Relaxed structures: GeSe2

Biaxial strain was applied to GeSe2 in the (110) plane. Positive strain is tensile. The atoms and the rest of the lattice relaxed, so that the only stress is the imposed one.

GeSe2 (I-42d), relaxed in rVV10 (VASP) (doubtful: it relaxed to a cell whose proportions differ from the given one's by over 8%):
{"group": "I-42d", "cell": {"a": 5.716, "c": 10.233}, "sites": [["Ge", "4a", 0, 0, 0], ["Se", "8d", 0.2371, 0.75, 0.625]]}

GeSe2 (I-42d), -3% biaxial strain in the (110) plane, relaxed in r2SCAN (our DFT code):
{"group": "Fdd2", "cell": {"a": 8.174, "b": 8.699, "c": 9.245}, "sites": [["Ge", "8a", 0, 0, 0.2472], ["Se", "16b", 0.001, 0.2599, 0.6264]]}

GeSe2 (I-42d), -3% biaxial strain in the (110) plane, relaxed in PBEsol (our DFT code):
{"group": "Fdd2", "cell": {"a": 7.943, "b": 8.48, "c": 9.317}, "sites": [["Ge", "8a", 0, 0, 0.2531], ["Se", "16b", 0.0062, 0.2535, 0.8734]]}

GeSe2 (I-42d), -3% biaxial strain in the (110) plane, relaxed in rVV10 (VASP) (doubtful: it relaxed to a cell whose proportions differ from the given one's by over 8%):
{"group": "Fdd2", "cell": {"a": 7.841, "b": 8.382, "c": 9.927}, "sites": [["Ge", "8a", 0, 0, 0.2529], ["Se", "16b", 0.0119, 0.2475, 0.8735]]}

GeSe2 (I-42d), -1.5% biaxial strain in the (110) plane, relaxed in r2SCAN (our DFT code):
{"group": "Fdd2", "cell": {"a": 8.3, "b": 8.56, "c": 9.387}, "sites": [["Ge", "8a", 0, 0, 0.2487], ["Se", "16b", 0.0039, 0.2583, 0.6257]]}

GeSe2 (I-42d), -1.5% biaxial strain in the (110) plane, relaxed in rVV10 (VASP) (doubtful: it relaxed to a cell whose proportions differ from the given one's by over 8%):
{"group": "Fdd2", "cell": {"a": 7.962, "b": 8.223, "c": 10.081}, "sites": [["Ge", "8a", 0, 0, 0.2487], ["Se", "16b", 0.0093, 0.2546, 0.1257]]}

GeSe2 (I-42d), +1.5% biaxial strain in the (110) plane, relaxed in r2SCAN (our DFT code):
{"group": "Fdd2", "cell": {"a": 8.304, "b": 8.553, "c": 9.673}, "sites": [["Ge", "8a", 0, 0, 0.9989], ["Se", "16b", 0.0053, 0.2597, 0.3756]]}

GeSe2 (I-42d), +1.5% biaxial strain in the (110) plane, relaxed in PBEsol (our DFT code):
{"group": "Fdd2", "cell": {"a": 8.061, "b": 8.311, "c": 9.749}, "sites": [["Ge", "8a", 0, 0, 0.9988], ["Se", "16b", 0.002, 0.2472, 0.8756]]}

GeSe2 (I-42d), +1.5% biaxial strain in the (110) plane, relaxed in rVV10 (VASP) (doubtful: it relaxed to a cell whose proportions differ from the given one's by over 8%):
{"group": "Fdd2", "cell": {"a": 7.964, "b": 8.204, "c": 10.388}, "sites": [["Ge", "8a", 0, 0, 0.001], ["Se", "16b", 0.008, 0.2465, 0.6245]]}

GeSe2 (I-42d), +3% biaxial strain in the (110) plane, relaxed in r2SCAN (our DFT code):
{"group": "Fdd2", "cell": {"a": 8.195, "b": 8.68, "c": 9.816}, "sites": [["Ge", "8a", 0, 0, 0.9979], ["Se", "16b", 0.0041, 0.2627, 0.376]]}

GeSe2 (I-42d), +3% biaxial strain in the (110) plane, relaxed in PBEsol (our DFT code):
{"group": "Fdd2", "cell": {"a": 7.95, "b": 8.434, "c": 9.893}, "sites": [["Ge", "8a", 0, 0, 0.0021], ["Se", "16b", 0.0033, 0.256, 0.6239]]}

GeSe2 (I-42d), +3% biaxial strain in the (110) plane, relaxed in rVV10 (VASP) (doubtful: it relaxed to a cell whose proportions differ from the given one's by over 8%):
{"group": "Fdd2", "cell": {"a": 7.866, "b": 8.326, "c": 10.542}, "sites": [["Ge", "8a", 0, 0, 0.0018], ["Se", "16b", 0.0091, 0.2497, 0.6241]]}

GeSe2 (I-42d), +3% biaxial strain in the (110) plane, other dimensions held, relaxed in r2SCAN (our DFT code):
{"group": "Fdd2", "cell": {"a": 8.427, "b": 8.68, "c": 9.816}, "sites": [["Ge", "8a", 0, 0, 0.999], ["Se", "16b", 0.0091, 0.2636, 0.3755]]}

GeSe2 (I-42d), +3% biaxial strain in the (110) plane, other dimensions held, relaxed in PBEsol (our DFT code):
{"group": "Fdd2", "cell": {"a": 8.189, "b": 8.434, "c": 9.893}, "sites": [["Ge", "8a", 0, 0, 0.001], ["Se", "16b", 0.0022, 0.2431, 0.1245]]}

GeSe2 (I-42d), +3% biaxial strain in the (110) plane, other dimensions held, relaxed in rVV10 (VASP) (doubtful: it relaxed to a cell whose proportions differ from the given one's by over 8%):
{"group": "Fdd2", "cell": {"a": 8.083, "b": 8.326, "c": 10.542}, "sites": [["Ge", "8a", 0, 0, 0.0009], ["Se", "16b", 0.0043, 0.2503, 0.6245]]}
